Computed properties of Mg12Ag2AlGa (Cmmm)

This crystal was built from Mg6AgAl (I4/mmm) by replacing 50% of the Al by Ga in an ordered pattern.

How was it computed?
The geometry is from PBEsol (VASP, 450 eV cutoff) under symmetry constraints. Single-point runs followed with the hybrid HSE06 (VASP). Values from the machine-learned potential PET-OMat-S follow a separate relaxation.

Computing times, on virtual CPUs of a shared Intel Xeon server
Method | k-points | One run
PBEsol (VASP) | 5×5×5 | not given
r2SCAN (GPAW) | 5×5×5 | 19 min on 8 CPUs
TASK (VASP) | 5×5×5 | not given
HSE06 (VASP) | 6×6×6 | not given
PET-OMat-S | n/a | under 1 s on 1 CPU
One run is the wall time to compute the 16-atom cell from scratch, at fixed geometry with those k-points, plus any analysis of its bands, orbitals and charges, which differs between methods. HSE06 (VASP) takes its exact exchange from every second k-point along each axis.

HSE06 tends to make a metal's bands too wide and its moments too large, so a GGA is often nearer to measurement. The density of states is a broadened average over interpolated bands, and can be 20% or more from the value at the Fermi level itself.

What does the calculation predict?
Method | Formation energy (eV/atom) | Volume per atom (Å³) | Bulk modulus (GPa) | Density of states within 0.4 eV of E_F (states/eV per atom)
PBEsol | −0.054 | 20.46 | n/a | 0.38
HSE06 | n/a | n/a | n/a | 0.29
PET-OMat-S | −0.055 | 20.98 | 39 | n/a

It has no band gap in PBEsol. It has none in HSE06 either.

What is known of its stability?
At 0 K, PET-OMat-S finds no imaginary vibration in a supercell of 64 atoms.

Where are the atoms?
The crystal is orthorhombic (Cmmm). Its primitive cell in POSCAR format:
Mg12Ag2AlGa
1.0
-4.5315 4.5315 0
-4.5404 -4.5404 0
2.2702 2.2702 7.9549
Mg Ga Al Ag
12 1 1 2
Direct
0 0.2491 0.4983
0.5 0.7511 0.5023
0.5 0.2489 0.4977
0 0.7509 0.5017
0.7523 0.3639 0.222
0.2477 0.8582 0.222
0.7523 0.1418 0.778
0.2477 0.6361 0.778
0.7523 0.8582 0.222
0.2477 0.3639 0.222
0.7523 0.6361 0.778
0.2477 0.1418 0.778
0 0.5 0
0.5 0 0
0 0 0
0.5 0.5 0